Computed properties of Mg3Zn4Se7 (R3m)

The starting structure is that of ZnSe (F-43m), with 3/7 of the Zn replaced by Mg in one ordered arrangement.

How was it computed?
Structure relaxed by r2SCAN in our DFT code. Relaxed separately: PBEsol (our DFT code), the machine-learned potential PET-OMat-S and SOGGA (VASP).

Computing times, on virtual CPUs of a shared AMD EPYC server
Method | k-points | One run
r2SCAN (our DFT code) | 7×7×7 | 2.6 min on 2 CPUs
r2SCAN (VASP) | 7×7×7 | not given
PBEsol (our DFT code) | 7×7×7 | 3 min on 1 CPU
SOGGA (VASP) | 7×7×7 | not given
r2SCAN+rVV10 (our DFT code) | 7×7×7 | 64 s on 6 CPUs
HSE06 (VASP) | 3×3×3 | not given
PET-OMat-S | n/a | under 1 s on 1 CPU
One run is the wall time to compute the 14-atom cell from scratch, at fixed geometry with those k-points, plus any analysis of its bands, orbitals and charges, which differs between methods. Semilocal runs correct the energies, forces and stresses of HSE06 (VASP) for a coarse k-mesh, and a single run's time leaves them out.

SOGGA is a GGA for solids, which keeps the gradient expansion to second order.

Where are the atoms?
The crystal is trigonal (R3m). Its primitive cell in fractional coordinates:
a, b, c = 4.083, 4.083, 23.579 Å; α, β, γ = 94.97°, 90°, 120°
Mg 0.0001 0.0002 0.0004
Mg 0.2836 0.5671 0.8507
Mg 0.7166 0.4332 0.1499
Zn 0.5689 0.1379 0.7068
Zn 0.8563 0.7126 0.569
Zn 0.1437 0.2874 0.4311
Zn 0.4312 0.8624 0.2936
Se 0.3201 0.6402 0.9603
Se 0.6038 0.2076 0.8114
Se 0.8912 0.7824 0.6736
Se 0.1786 0.3572 0.5358
Se 0.466 0.932 0.398
Se 0.7532 0.5065 0.2597
Se 0.0366 0.0732 0.1099

Mg has 4 Se at 2.53 to 2.58 Å; Zn has 4 Se at 2.45 to 2.49 Å.

What is known of its stability?
At 0 K, PBEsol finds no imaginary vibration at the zone centre.

What does the calculation predict?
Formation energy (eV/atom): r2SCAN gives −1.101, PBEsol gives −0.890, PET-OMat-S gives −0.934, SOGGA gives −0.827
Bulk modulus (GPa): PBEsol gives 56, PET-OMat-S gives 50
Shear modulus (GPa): PBEsol gives 21, PET-OMat-S gives 21